Relaxed structures: SrO2

In SrO2, a fraction x of the Sr atoms was replaced by Ba. Every composition used one cell of 12 atoms with 4 of these sites, and the atoms and the lattice relaxed.

SrO2 (Immm), relaxed in HSE06 (VASP):
{"group": "Immm", "cell": {"a": 4.21, "b": 4.45, "c": 4.907}, "sites": [["O", "4h", 0, 0.1663, 0.5], ["Sr", "2a", 0, 0, 0]]}

SrO2 (Immm), relaxed in PBEsol (VASP):
{"group": "Immm", "cell": {"a": 4.213, "b": 4.379, "c": 4.877}, "sites": [["O", "4h", 0, 0.1707, 0.5], ["Sr", "2a", 0, 0, 0]]}

SrO2 (Immm), relaxed in r2SCAN (VASP):
{"group": "Immm", "cell": {"a": 4.245, "b": 4.406, "c": 4.906}, "sites": [["O", "4h", 0, 0.1711, 0.5], ["Sr", "2a", 0, 0, 0]]}

BaSr3O8 (Fmmm), relaxed in PBEsol (VASP):
{"group": "Fmmm", "cell": {"a": 8.51, "b": 8.835, "c": 9.946}, "sites": [["Ba", "4a", 0, 0, 0], ["O", "16m", 0, 0.0847, 0.2534], ["O", "16o", 0.2294, 0.1687, 0.5], ["Sr", "4b", 0, 0, 0.5], ["Sr", "8f", 0.25, 0.25, 0.25]]}

BaSr3O8 (Fmmm), relaxed in r2SCAN (VASP):
{"group": "Fmmm", "cell": {"a": 8.583, "b": 8.893, "c": 10.017}, "sites": [["Ba", "4a", 0, 0, 0], ["O", "16m", 0, 0.0849, 0.2537], ["O", "16o", 0.2283, 0.1688, 0.5], ["Sr", "4b", 0, 0, 0.5], ["Sr", "8f", 0.25, 0.25, 0.25]]}

BaSrO4 (Pmmm), relaxed in HSE06 (VASP):
{"group": "Pmmm", "cell": {"a": 4.345, "b": 4.583, "c": 5.092}, "sites": [["Ba", "1a", 0, 0, 0], ["O", "2n", 0, 0.1624, 0.5], ["O", "2o", 0.5, 0.3396, 0], ["Sr", "1h", 0.5, 0.5, 0.5]]}

BaSrO4 (Pmmm), relaxed in PBEsol (VASP):
{"group": "Pmmm", "cell": {"a": 4.339, "b": 4.507, "c": 5.061}, "sites": [["Ba", "1a", 0, 0, 0], ["O", "2n", 0, 0.1666, 0.5], ["O", "2o", 0.5, 0.3354, 0], ["Sr", "1h", 0.5, 0.5, 0.5]]}

BaSrO4 (Pmmm), relaxed in r2SCAN (VASP):
{"group": "Pmmm", "cell": {"a": 4.387, "b": 4.531, "c": 5.102}, "sites": [["Ba", "1a", 0, 0, 0], ["O", "2n", 0, 0.1676, 0.5], ["O", "2o", 0.5, 0.335, 0], ["Sr", "1h", 0.5, 0.5, 0.5]]}

Ba3SrO8 (Fmmm), unstable to distortion according to a learned potential, relaxed in PBEsol (VASP):
{"group": "Fmmm", "cell": {"a": 8.779, "b": 9.054, "c": 10.258}, "sites": [["Ba", "4b", 0, 0, 0.5], ["Ba", "8f", 0.25, 0.25, 0.25], ["O", "16m", 0, 0.082, 0.2458], ["O", "16o", 0.2336, 0.1692, 0], ["Sr", "4a", 0, 0, 0]]}

Ba3SrO8 (Fmmm), unstable to distortion according to a learned potential, relaxed in r2SCAN (VASP):
{"group": "Fmmm", "cell": {"a": 8.882, "b": 9.099, "c": 10.351}, "sites": [["Ba", "4b", 0, 0, 0.5], ["Ba", "8f", 0.25, 0.25, 0.25], ["O", "16m", 0, 0.0823, 0.2456], ["O", "16o", 0.2319, 0.1692, 0], ["Sr", "4a", 0, 0, 0]]}

BaO2 (Immm), relaxed in HSE06 (VASP):
{"group": "Immm", "cell": {"a": 4.456, "b": 4.702, "c": 5.232}, "sites": [["Ba", "2a", 0, 0, 0], ["O", "4h", 0, 0.1571, 0.5]]}

BaO2 (Immm), relaxed in PBEsol (VASP):
{"group": "Immm", "cell": {"a": 4.438, "b": 4.622, "c": 5.2}, "sites": [["Ba", "2a", 0, 0, 0], ["O", "4h", 0, 0.1611, 0.5]]}
